Relaxed structures: CaRh2P2

The amount of As in CaRh2P2 was varied, by putting it in place of one P atom in cells of 25 and 10 atoms. In each cell the atoms and the lattice relaxed.

As substituting for P in CaRh2P2 (I4/mmm), 10% As, relaxed in r2SCAN (VASP):
{"group": "I4", "cell": {"a": 9.007, "c": 9.749}, "sites": [["As", "2a", 0, 0, 0.0123], ["Ca", "2a", 0, 0, 0.4004], ["Ca", "8c", 0.0996, 0.3006, 0.8996], ["P", "2a", 0, 0, 0.7704], ["P", "8c", 0.1003, 0.3004, 0.285], ["P", "8c", 0.1008, 0.3008, 0.5161], ["Rh", "4b", 0, 0.5, 0.1498], ["Rh", "8c", 0.0992, 0.7986, 0.6474], ["Rh", "8c", 0.1021, 0.7958, 0.1562]]}

As substituting for P in CaRh2P2 (I4/mmm), 10% As, relaxed in PBEsol (VASP):
{"group": "I4", "cell": {"a": 8.941, "c": 9.715}, "sites": [["As", "2a", 0, 0, 0.0123], ["Ca", "2a", 0, 0, 0.4005], ["Ca", "8c", 0.0997, 0.3007, 0.8996], ["P", "2a", 0, 0, 0.7705], ["P", "8c", 0.1004, 0.3007, 0.2847], ["P", "8c", 0.1009, 0.301, 0.5164], ["Rh", "4b", 0, 0.5, 0.1499], ["Rh", "8c", 0.0994, 0.7986, 0.6474], ["Rh", "8c", 0.1019, 0.7961, 0.1561]]}

As substituting for P in CaRh2P2 (I4/mmm), 25% As, relaxed in r2SCAN (VASP):
10
Lattice="2.0205 2.0205 -4.936 -2.0205 -2.0205 -4.936 -4.0486 4.0486 0" pbc="T T T"
Ca 0 0 -9.86
P -2.024 2.024 -8.597
P 0 0 -6.1
Ca -2.024 2.024 -4.933
P 0 0 -3.822
Rh -2.01 -0.027 -2.504
Rh -4.076 2.039 -2.504
Rh 0.027 2.01 -2.504
Rh -2.039 4.076 -2.504
As -2.024 2.024 -1.096

As substituting for P in CaRh2P2 (I4/mmm), 25% As, relaxed in PBEsol (VASP):
10
Lattice="2.0055 2.0055 -4.9165 -2.0055 -2.0055 -4.9165 -4.0189 4.0189 0" pbc="T T T"
Ca 0 0 -9.822
P -2.009 2.009 -8.567
P 0 0 -6.079
Ca -2.009 2.009 -4.913
P 0 0 -3.803
Rh -1.994 -0.026 -2.493
Rh -4.045 2.025 -2.493
Rh 0.026 1.994 -2.493
Rh -2.025 4.045 -2.493
As -2.009 2.009 -1.093
